Relaxed structures: CuBiW2O8

In CuBiW2O8, every Cu atom was replaced by Ag or Au. Each began in the structure of CuBiW2O8, and the atoms and the lattice relaxed within its symmetry.

CuBiW2O8 (P1), relaxed in HSEsol (our DFT code):
12
Lattice="4.9792 0.0046 -0.0063 -0.2164 -2.2934 -5.6643 -2.3041 5.5598 -0.0052" pbc="T T T"
Bi 2.41 3.267 -5.674
O 0.548 1.933 -5.225
O -0.747 -0.359 -4.405
W -0.072 1.135 -3.772
O -1.635 2.302 -3.752
O 1.454 0.465 -2.961
Cu 0.026 4.412 -2.835
O 0.903 2.8 -2.707
O 3.992 0.961 -1.918
W 2.43 2.129 -1.897
O 3.108 3.623 -1.267
O 1.811 1.334 -0.442

CuBiW2O8 (P1), relaxed in HSE06 (our DFT code):
12
Lattice="5.0348 0.0161 -0.0038 -0.227 -2.3215 -5.7369 -2.3172 5.5997 0.0023" pbc="T T T"
Bi 2.44 3.291 -5.735
O 0.561 1.962 -5.252
O -0.732 -0.349 -4.472
W -0.07 1.143 -3.81
O -1.65 2.311 -3.79
O 1.461 0.467 -3.006
Cu 0.038 4.444 -2.868
O 0.928 2.82 -2.725
O 4.039 0.976 -1.941
W 2.459 2.144 -1.921
O 3.12 3.637 -1.261
O 1.829 1.326 -0.478

CuBiW2O8 (P1), relaxed in vdW-DF-C09 (SIESTA):
12
Lattice="4.9872 -0.0613 -0.0013 -0.1921 -2.3096 -5.6195 -2.3809 5.6514 -0.0134" pbc="T T T"
Bi 2.365 3.276 -5.631
O 0.496 1.86 -5.296
O 4.109 -0.47 -4.307
W -0.102 1.123 -3.758
O -1.638 2.358 -3.733
O 1.435 0.45 -2.9
Cu 2.36 -1.182 -2.837
O 0.876 2.824 -2.723
O 3.95 0.918 -1.888
W 2.415 2.152 -1.865
O -1.801 3.743 -1.312
O 1.815 1.413 -0.327

AgBiW2O8 (P-1), relaxed in r2SCAN (our DFT code):
{"group": "P-1", "cell": {"a": 5.121, "b": 5.912, "c": 6.337, "alpha": 67.86, "beta": 67.98, "gamma": 89.26}, "sites": [["Ag", "1d", 0.5, 0, 0], ["Bi", "1c", 0, 0.5, 0], ["O", "2i", 0.1331, 0.9839, 0.3081], ["O", "2i", 0.2329, 0.4447, 0.2682], ["O", "2i", 0.2538, 0.2898, 0.735], ["O", "2i", 0.3552, 0.8308, 0.683], ["W", "2i", 0.24, 0.1738, 0.5178]]}

AgBiW2O8 (P-1), relaxed in HSEsol (our DFT code):
{"group": "P-1", "cell": {"a": 5.078, "b": 5.881, "c": 6.281, "alpha": 68.17, "beta": 67.87, "gamma": 89.33}, "sites": [["Ag", "1d", 0.5, 0, 0], ["Bi", "1c", 0, 0.5, 0], ["O", "2i", 0.1359, 0.983, 0.3099], ["O", "2i", 0.2348, 0.4415, 0.2666], ["O", "2i", 0.2488, 0.2893, 0.7343], ["O", "2i", 0.3535, 0.8314, 0.6821], ["W", "2i", 0.2401, 0.1724, 0.5159]]}

AgBiW2O8 (P-1), relaxed in HSE06 (our DFT code):
{"group": "P-1", "cell": {"a": 5.131, "b": 5.983, "c": 6.34, "alpha": 68.11, "beta": 67.56, "gamma": 89.14}, "sites": [["Ag", "1d", 0.5, 0, 0], ["Bi", "1c", 0, 0.5, 0], ["O", "2i", 0.134, 0.9786, 0.3119], ["O", "2i", 0.2355, 0.4327, 0.2651], ["O", "2i", 0.2474, 0.2907, 0.7299], ["O", "2i", 0.3524, 0.8333, 0.6825], ["W", "2i", 0.2397, 0.1702, 0.5167]]}

AuBiW2O8 (P-1), relaxed in r2SCAN (our DFT code):
{"group": "P-1", "cell": {"a": 5.064, "b": 6.032, "c": 6.273, "alpha": 109.25, "beta": 110.36, "gamma": 92.17}, "sites": [["Au", "1b", 0, 0, 0.5], ["Bi", "1h", 0.5, 0.5, 0.5], ["O", "2i", 0.0005, 0.4242, 0.2466], ["O", "2i", 0.0193, 0.9632, 0.1783], ["O", "2i", 0.4413, 0.6932, 0.2097], ["O", "2i", 0.4861, 0.8375, 0.8213], ["W", "2i", 0.246, 0.8217, 0.0016]]}

AuBiW2O8 (P-1), relaxed in HSEsol (our DFT code):
{"group": "P-1", "cell": {"a": 5.041, "b": 5.996, "c": 6.219, "alpha": 109.24, "beta": 110.8, "gamma": 92.17}, "sites": [["Au", "1b", 0, 0, 0.5], ["Bi", "1h", 0.5, 0.5, 0.5], ["O", "2i", 0.0014, 0.4228, 0.2467], ["O", "2i", 0.0216, 0.966, 0.1798], ["O", "2i", 0.4398, 0.6963, 0.212], ["O", "2i", 0.4866, 0.8367, 0.8223], ["W", "2i", 0.2457, 0.824, 0.0017]]}

AuBiW2O8 (P-1), relaxed in HSE06 (our DFT code):
{"group": "P-1", "cell": {"a": 5.103, "b": 6.09, "c": 6.255, "alpha": 109.35, "beta": 110.95, "gamma": 92.31}, "sites": [["Au", "1b", 0, 0, 0.5], ["Bi", "1h", 0.5, 0.5, 0.5], ["O", "2i", 0.0025, 0.4177, 0.2454], ["O", "2i", 0.0244, 0.9673, 0.1804], ["O", "2i", 0.4352, 0.699, 0.2116], ["O", "2i", 0.4855, 0.8359, 0.8231], ["W", "2i", 0.2453, 0.8262, 0.0024]]}

AuBiW2O8 (P-1), relaxed in vdW-DF-C09 (SIESTA):
{"group": "P-1", "cell": {"a": 5.015, "b": 5.944, "c": 6.343, "alpha": 109.36, "beta": 110.23, "gamma": 91.79}, "sites": [["Au", "1b", 0, 0, 0.5], ["Bi", "1h", 0.5, 0.5, 0.5], ["O", "2i", 0.0045, 0.5617, 0.7509], ["O", "2i", 0.0129, 0.9608, 0.1749], ["O", "2i", 0.4543, 0.6889, 0.2092], ["O", "2i", 0.4854, 0.8413, 0.8195], ["W", "2i", 0.2469, 0.8173, 0.0007]]}
